Relaxed structures: Mg2VO4

In Mg2VO4, one O atom in 16 was replaced by C or Br. All runs used one cell of 28 atoms, in which the atoms and the lattice relaxed.

C substituting for O in Mg2VO4 (Fd-3m), 1 in 16, spin-polarized, relaxed in PBEsol:
28
Lattice="2.9512 2.9512 -4.1736 2.9485 2.9633 4.1803 5.8898 -5.9046 -0.0104" pbc="T T T"
Mg 5.916 -1.49 -3.142
O 4.434 -0.054 -3.106
Mg 7.353 -2.977 -1.079
O 2.999 -1.489 -1.076
O 8.782 -1.481 -1.057
O 2.959 1.449 -1.056
Mg 4.426 2.972 -1.065
Mg 4.432 -2.973 -1.044
O 5.884 -1.447 -1.037
O 5.908 1.42 -1.034
V 5.886 -5.828 0.041
V 5.9 -0.014 -0.012
O 7.335 -2.928 0.989
Mg 2.911 -1.472 1.018
O 4.464 -0.024 1.008
O 7.333 0.003 1.014
O 4.434 2.901 1.013
O 4.436 -2.936 1.061
Mg 8.875 -1.488 1.05
O 1.535 -0.004 1.083
O 10.239 0.016 1.077
Mg 2.925 1.471 1.058
V 5.925 -2.964 2.094
V 5.874 2.955 2.069
O 5.883 -1.472 3.119
O 8.824 -1.399 3.078
Mg 4.415 0.019 3.135
C 2.955 1.653 3.258

C substituting for O in Mg2VO4 (Fd-3m), 1 in 16, spin-polarized, relaxed in r2SCAN:
28
Lattice="2.967 2.967 -4.196 2.9571 2.9726 4.1929 5.8497 -5.8653 -0.011" pbc="T T T"
Mg 5.915 -1.435 -3.174
O 4.445 -0.02 -3.136
Mg 7.334 -2.939 -1.088
O 2.982 -1.483 -1.067
Mg 4.421 2.993 -1.078
Mg 4.398 -2.952 -1.028
O 5.863 -1.388 -1.031
O 8.736 -1.44 -1.044
O 5.913 1.433 -1.029
O 2.988 1.47 -1.043
V 5.836 -5.792 0.031
V 5.889 0.021 -0.016
O 7.317 -2.859 0.963
Mg 2.895 -1.473 1.006
Mg 8.86 -1.446 1.047
O 4.479 -0.001 0.998
O 7.298 0.047 0.998
Mg 2.919 1.491 1.047
O 4.436 2.895 0.988
O 4.41 -2.918 1.055
O 1.534 0.009 1.091
O 10.217 0.063 1.085
V 5.932 -2.956 2.104
V 5.863 2.998 2.069
O 5.876 -1.432 3.142
O 8.811 -1.343 3.073
Mg 4.428 0.049 3.166
C 2.938 1.671 3.259

C substituting for O in Mg2VO4 (Fd-3m), 1 in 16, spin-polarized, relaxed in HSE06:
28
Lattice="2.964 2.964 -4.1917 2.9562 2.9693 4.1899 5.8485 -5.8617 -0.0093" pbc="T T T"
Mg 5.917 -1.433 -3.174
Mg 7.333 -2.941 -1.086
Mg 4.415 2.993 -1.076
Mg 4.394 -2.955 -1.021
O 5.859 -1.372 -1.018
O 8.737 -1.432 -1.047
O 5.91 1.418 -1.016
O 2.987 1.458 -1.049
V 5.839 -5.794 0.032
V 5.885 0.021 -0.016
O 7.308 -2.861 0.973
Mg 2.885 -1.474 0.998
O 4.491 -0.001 0.99
O 7.275 0.045 0.984
Mg 2.914 1.492 1.046
O 4.439 2.889 0.99
O 4.407 -2.913 1.056
Mg 8.864 -1.449 1.052
O 1.541 0.01 1.097
O 10.212 0.063 1.086
O 7.396 2.945 1.057
V 5.921 -2.951 2.101
V 5.862 2.989 2.067
O 5.872 -1.435 3.137
O 8.806 -1.343 3.074
O 5.937 1.486 3.121
Mg 4.434 0.047 3.168
C 2.946 1.683 3.273

Br substituting for O in Mg2VO4 (Fd-3m), 1 in 16, spin-polarized, relaxed in PBEsol:
28
Lattice="3.0192 3.0192 -4.2698 3.0084 3.0455 4.2807 5.9048 -5.9434 -0.0273" pbc="T T T"
O 7.281 -2.9 -3.088
O 5.926 -4.255 -1.171
O 5.989 1.481 -1.189
Mg 7.383 -2.85 -1.064
O 5.888 -1.392 -1.09
O 2.977 1.445 -1.143
Mg 4.41 2.875 -1.094
O 8.923 -1.478 -1.007
V 5.936 0.045 -0.041
V 5.748 -5.127 0.439
Mg 2.718 -1.388 0.94
Mg 3.014 1.478 0.882
O 4.795 -3.357 1.016
O 7.508 -2.893 0.995
O 4.433 -0.076 1.012
O 7.373 0.103 1.017
O 4.517 2.92 0.989
O 7.514 3.033 1.011
Mg 8.998 -1.431 1.081
Mg 8.907 1.579 1.083
O 1.487 0.202 1.194
V 5.982 2.991 2.075
V 6.132 -3.017 2.203
Mg 4.572 -0.215 3.081
Mg 7.449 0.121 3.145
O 5.975 1.494 3.188
O 6.079 -1.479 3.253
Br 3.022 1.786 3.4

Br substituting for O in Mg2VO4 (Fd-3m), 1 in 16, spin-polarized, relaxed in r2SCAN:
28
Lattice="3.0326 3.0326 -4.2888 3.0205 3.0626 4.3014 5.8559 -5.8999 -0.0311" pbc="T T T"
O 7.237 -2.857 -3.094
O 5.892 -4.202 -1.191
O 6.017 1.522 -1.197
Mg 7.333 -2.799 -1.083
O 5.842 -1.352 -1.114
O 3.015 1.442 -1.137
Mg 4.434 2.881 -1.11
O 8.877 -1.411 -1.028
V 5.934 0.072 -0.042
V 5.712 -5.115 0.422
Mg 3.025 1.471 0.884
O 4.723 -3.267 1.029
O 7.45 -2.838 0.991
Mg 2.758 -1.389 0.968
O 4.434 -0.061 1.042
O 7.363 0.174 1.041
O 4.546 2.924 0.994
O 7.511 3.098 1.019
Mg 8.957 -1.355 1.087
Mg 8.889 1.629 1.095
O 1.518 0.188 1.206
V 5.989 3.03 2.088
V 6.072 -2.961 2.2
Mg 4.559 -0.18 3.097
Mg 7.437 0.177 3.149
O 5.959 1.547 3.213
O 6.061 -1.445 3.265
Br 3.003 1.792 3.391

Br substituting for O in Mg2VO4 (Fd-3m), 1 in 16, spin-polarized, relaxed in HSE06:
28
Lattice="3.0226 3.0226 -4.2746 3.0127 3.0585 4.293 5.8896 -5.937 -0.0335" pbc="T T T"
O 7.247 -2.885 -3.087
O 5.906 -4.226 -1.191
O 6.008 1.496 -1.183
Mg 7.339 -2.82 -1.079
O 5.858 -1.371 -1.102
O 3.019 1.408 -1.144
Mg 4.427 2.866 -1.109
O 8.912 -1.449 -1.031
V 5.935 0.049 -0.043
V 5.75 -5.166 0.413
Mg 3.019 1.458 0.882
O 7.473 -2.887 1.003
Mg 2.748 -1.392 0.959
O 4.443 -0.07 1.032
O 7.356 0.14 1.026
O 4.553 2.909 1.002
O 7.504 3.062 1.032
O 4.767 -3.281 1.05
Mg 8.983 -1.393 1.093
Mg 8.893 1.593 1.098
O 1.528 0.175 1.204
V 5.983 3.009 2.084
V 6.099 -2.982 2.204
Mg 4.561 -0.206 3.08
Mg 7.449 0.149 3.14
O 6.061 -1.472 3.245
O 5.974 1.532 3.196
Br 3.019 1.774 3.389
